Crystal record: Nb5Au (C2/m)

Nb5Au was derived from V5Pt (C2/m) by replacing V by Nb, then replacing Pt by Au.

Our DFT code relaxed the cell in r2SCAN, with our DFT code's soft PAW datasets, plane waves to 500 eV, Gaussian smearing of 0.1 eV. That geometry also served for the hybrid HSE06 (our DFT code). A copy was also relaxed with PBEsol (our DFT code) and the machine-learned potential PET-MAD-S 1.6.

Computing times, on virtual CPUs of a shared AMD EPYC server
Method | k-points | One run
r2SCAN (our DFT code) | 12×12×7 | 94 s on 2 CPUs
r2SCAN (VASP) | 12×12×7 | not given
PBEsol (our DFT code) | 12×12×7 | 69 s on 1 CPU
r2SCAN+SOC (our DFT code) | 12×12×7 | 2.3 min on 6 CPUs
HSE06 (our DFT code) | 10×10×6 | 97 s on 8 CPUs
PET-MAD-S 1.6 | n/a | under 1 s on 1 CPU
One run is the wall time to compute the 6-atom cell from scratch, at fixed geometry with those k-points, plus any analysis of its bands, orbitals and charges, which differs between methods.

HSE06 tends to make a metal's bands too wide and its moments too large, so a GGA is often nearer to measurement. The density of states is a broadened average over interpolated bands, and can be 20% or more from the value at the Fermi level itself.

The crystal is monoclinic (C2/m). Its primitive cell in POSCAR format:
Nb5Au
1.0
5.1096 -1.732 0.0175
5.1096 1.7321 0.0175
-2.0149 -0.0001 6.0691
Nb Au
5 1
Direct
0 0 0
0.328 0.328 0.6712
0.672 0.672 0.3288
0.3354 0.3354 0.1628
0.6646 0.6646 0.8372
0 0 0.5

At 0 K, PBEsol finds no imaginary vibration at the zone centre.

Formation energy (eV/atom): r2SCAN gives −0.064, PBEsol gives −0.056, PET-MAD-S 1.6 gives −0.069
Volume per atom (Å³): r2SCAN gives 17.92, PBEsol gives 17.47, PET-MAD-S 1.6 gives 18.04
Bulk modulus (GPa): PET-MAD-S 1.6 gives 150
Density of states at E_F (states/eV per atom): r2SCAN gives 0.90, HSE06 gives 0.73, PBEsol gives 0.94
Highest phonon at Γ (cm⁻¹): PBEsol gives 233, PET-MAD-S 1.6 gives 213

It has no band gap in r2SCAN, and the states at the Fermi level are mainly Nb d. It has none in HSE06 either.